Tetragonal BaSrCl4 from first principles

This crystal was modelled from SrCl2 (Fm-3m) by making a 2 + 2 superlattice of Sr and Ba (001) planes.

r2SCAN: meta-GGA DFT (VASP), gave the structure
HSE06: hybrid DFT (Quantum ESPRESSO), at the r2SCAN geometry

Computing times, on virtual CPUs of a shared Intel Xeon server
Method | k-points | One run
r2SCAN (VASP) | 5×5×2 | not given
TPSS (Quantum ESPRESSO) | 5×5×2 | 4.1 min on 4 CPUs
HSE06 (Quantum ESPRESSO) | 3×3×1 | 3.8 min on 6 CPUs
HSE06+BSE (VASP) | 4×4×1 | not given
One run is the wall time to compute the 12-atom cell from scratch, at fixed geometry with those k-points, plus any analysis of its bands, orbitals and charges, which differs between methods. The time of a method with +BSE in its name includes its semilocal bands and screening, but not the run whose gap it borrows.

For the thermal conductivity, force constants were fitted to randomly displaced supercells, with k-meshes of their own, for the phonons' Boltzmann equation with three-phonon, four-phonon and isotope scattering. The crystal is perfect, ordered and at its 0 K volume, and conduction and scattering by electrons are left out. With r2SCAN or PBEsol, half of about 90 measured crystals came within a fifth and nine in ten within a factor of 2, not counting the softest and most anharmonic, for which no value is given. Heat that tunnels between modes is added, by Wigner's formula. Where no program gave Born charges under r2SCAN, PBEsol's were used, which in eleven tests changed a value by up to 4%. A random alloy can conduct several times less than an ordered one, and tens of times less if its masses differ widely. A learned potential lacks long-range dipole forces, and is typically 10 to 25% from DFT.

Property | Method and value
Band gap (eV) | r2SCAN gives 5.90, HSE06 gives 6.49
Formation energy (eV/atom) | r2SCAN gives −2.878
Volume per atom (Å³) | r2SCAN gives 30.69
Mean lattice thermal conductivity at 300 K (W/(m K)) | r2SCAN gives 1.92

In r2SCAN the gap is direct in this ordered cell; the valence edge is mainly Cl p; the conduction edge is mainly Cl s and Sr s. Local-orbital LDA in the program SIESTA disagrees on the volume per atom, giving 28.39 Å³. TASK in the program GPAW has no result, as it didn't converge within the allowed steps. Excitons were added by the Bethe-Salpeter equation (HSE06+BSE, in VASP), on PBEsol bands moved rigidly to the gap of HSE06. The equation's k-mesh and limited bands can put its refractive index 5% off, or 10% near the absorption edge. HSE06's gap is often 1 to 3 eV too narrow in a wide-gap crystal, and about 1 eV in a thin film, which puts the excitons too low by as much, and an index up to 15% too high. In HSE06+BSE, the mean refractive index at 589 nm is 1.89.

At 0 K, r2SCAN finds no imaginary vibration at the zone centre.

The crystal is tetragonal (P4/nmm). Its primitive cell in extended XYZ format, in Å:
12
Lattice="5.0583 0 0 0 5.0583 0 0 0 14.3954" pbc="T T T"
Cl 2.529 0 1.799
Cl 2.529 0 8.997
Cl 0 2.529 5.543
Cl 0 2.529 12.452
Cl 0 2.529 1.799
Cl 0 2.529 8.997
Cl 2.529 0 5.543
Cl 2.529 0 12.452
Ba 0 0 14.324
Ba 2.529 2.529 3.67
Sr 0 0 7.27
Sr 2.529 2.529 10.725